Relaxed structures: Sr2ZrSnO6

In Sr2ZrSnO6, every Zr atom was replaced by Ti, Hf or Pb. Each began in the structure of Sr2ZrSnO6, and the atoms and the lattice relaxed within its symmetry.

Sr2ZrSnO6 (P4/mmm), unstable to distortion according to a learned potential, relaxed in PBEsol (VASP):
{"group": "P4/mmm", "cell": {"a": 4.111, "c": 8.154}, "sites": [["O", "2e", 0, 0.5, 0.5], ["O", "2f", 0, 0.5, 0], ["O", "2g", 0, 0, 0.2473], ["Sn", "1a", 0, 0, 0], ["Sr", "2h", 0.5, 0.5, 0.2458], ["Zr", "1b", 0, 0, 0.5]]}

Sr2TiSnO6 (P4/mmm), held on the lattice of Sr2ZrSnO6, relaxed in PBEsol (VASP):
{"group": "P4/mmm", "cell": {"a": 4.111, "c": 8.154}, "sites": [["O", "2e", 0, 0.5, 0.5], ["O", "2f", 0, 0.5, 0], ["O", "2g", 0, 0, 0.2602], ["Sn", "1a", 0, 0, 0], ["Sr", "2h", 0.5, 0.5, 0.2621], ["Ti", "1b", 0, 0, 0.5]]}
